Relaxed structures: Ta2NbMoCo8

One point defect at a time was put into Ta2NbMoCo8: Co vacancy (site 3 of 4); B interstitial. The perfect cell has 36 atoms. Its lattice was held, and the atoms relaxed.

Ta2NbMoCo8 (P3m1), spin-polarized, relaxed in r2SCAN:
{"group": "P3m1", "cell": {"a": 4.762, "c": 7.808}, "sites": [["Co", "1c", "2/3", "1/3", 0.5011], ["Co", "1c", "2/3", "1/3", 0.9999], ["Co", "3d", 0.0068, 0.5034, 0.7511], ["Co", "3d", 0.3277, 0.1638, 0.2493], ["Mo", "1b", "1/3", "2/3", 0.0567], ["Nb", "1a", 0, 0, 0.5623], ["Ta", "1a", 0, 0, 0.948], ["Ta", "1b", "1/3", "2/3", 0.4308]]}

A neutral Co vacancy (site 3 of 4) in Ta2NbMoCo8 (P3m1), 36-atom cell, spin-polarized, relaxed in r2SCAN:
{"group": "P31m", "cell": {"a": 8.248, "c": 7.808}, "sites": [["Co", "1a", 0, 0, 0.9997], ["Co", "2b", "1/3", "2/3", 0.501], ["Co", "2b", "1/3", "2/3", 0.9996], ["Co", "3c", 0, 0.167, 0.743], ["Co", "3c", 0, 0.8339, 0.257], ["Co", "6d", 0.1624, 0.4968, 0.7508], ["Co", "6d", 0.1636, 0.6675, 0.249], ["Mo", "3c", 0, 0.3328, 0.0587], ["Nb", "3c", 0, 0.6711, 0.5649], ["Ta", "3c", 0, 0.3357, 0.4287], ["Ta", "3c", 0, 0.668, 0.9477]]}

A neutral Co vacancy (site 3 of 4) in Ta2NbMoCo8 (P3m1), 36-atom cell, spin-polarized, relaxed in PBEsol:
{"group": "P31m", "cell": {"a": 8.107, "c": 7.63}, "sites": [["Co", "1a", 0, 0, 0.9995], ["Co", "2b", "1/3", "2/3", 0.002], ["Co", "2b", "1/3", "2/3", 0.5003], ["Co", "3c", 0, 0.1644, 0.739], ["Co", "3c", 0, 0.8352, 0.2571], ["Co", "6d", 0.1648, 0.6685, 0.2503], ["Co", "6d", 0.1659, 0.498, 0.7509], ["Mo", "3c", 0, 0.6615, 0.9433], ["Nb", "3c", 0, 0.3347, 0.4306], ["Ta", "3c", 0, 0.3297, 0.0504], ["Ta", "3c", 0, 0.6654, 0.5759]]}

A neutral B interstitial in Ta2NbMoCo8 (P3m1), 36-atom cell, spin-polarized, relaxed in r2SCAN:
37
Lattice="0 0 7.8083 0 8.2476 0 -7.1426 -4.1238 0" pbc="T T T"
Co -2.485 6.796 0.02
Mo -5.169 -2.752 0.202
Mo -2.468 1.372 0.42
Mo -0.027 5.488 0.449
B -3.5 5.514 1.289
Co -5.97 -0.658 1.909
Co -3.613 -0.745 1.942
Co -1.181 -0.603 1.915
Co -4.74 1.346 1.918
Co -0.019 1.349 1.912
Co -6.004 3.415 1.912
Co -1.225 3.364 1.94
Co -3.58 3.526 1.903
Co -1.958 5.479 2.207
Ta -2.425 1.387 3.335
Ta -4.765 5.494 3.268
Ta -6.984 1.368 3.445
Co -4.739 2.765 3.875
Co -0.033 2.764 3.878
Co -2.337 -1.301 3.956
Nb -7.138 -4.094 4.342
Nb -4.736 -0.052 4.394
Nb -2.387 4.151 4.397
Co -6.016 -2.053 5.759
Co -3.653 -2.095 5.814
Co -6.004 2.051 5.84
Co -3.589 2.055 5.843
Co -1.282 2.058 5.822
Co -4.814 4.144 5.802
Co -2.445 0.021 5.876
Co -0.048 4.163 5.851
Co -1.211 6.157 5.862
Ta -0.185 -0.092 7.318
Ta -4.828 -0.002 7.381
Ta -2.494 4.168 7.419
Co -4.831 2.745 7.782
Co -0.161 2.785 7.76

A neutral B interstitial in Ta2NbMoCo8 (P3m1), 36-atom cell, spin-polarized, relaxed in PBEsol:
37
Lattice="0 0 7.6299 0 8.1068 0 -7.0207 -4.0534 0" pbc="T T T"
Co -2.354 6.741 0.025
Mo -5.162 -2.882 0.237
Mo -6.99 1.258 0.48
Mo -2.379 1.399 0.467
B -3.452 5.573 1.176
Co -1.239 3.266 1.845
Co -3.571 3.564 1.826
Co -6.989 -2.708 1.909
Co -3.555 -0.715 1.946
Co -5.905 -0.6 1.87
Co -4.605 1.361 1.851
Co -5.928 3.301 1.87
Co -1.198 -0.545 1.951
Co -1.94 5.394 2.138
Ta -4.73 -2.711 3.185
Ta -2.4 1.388 3.233
Ta -6.874 1.318 3.331
Co -4.688 2.691 3.766
Co -0.069 2.749 3.766
Co -2.333 -1.26 3.869
Nb -0.04 0.024 4.304
Nb -2.359 4.084 4.334
Nb -4.652 -0.056 4.355
Co -5.898 -2.026 5.617
Co -3.571 -2.03 5.704
Co -5.896 2.019 5.684
Co -3.544 2.006 5.693
Co -1.246 2.043 5.677
Co -4.708 4.048 5.66
Co -0.045 4.066 5.727
Co -1.208 6.053 5.718
Co -2.379 0.02 5.781
Ta -0.191 7.959 7.124
Ta -4.694 -0.053 7.181
Ta -2.438 4.121 7.189
Co -4.714 2.654 7.578
Co -0.088 2.693 7.573
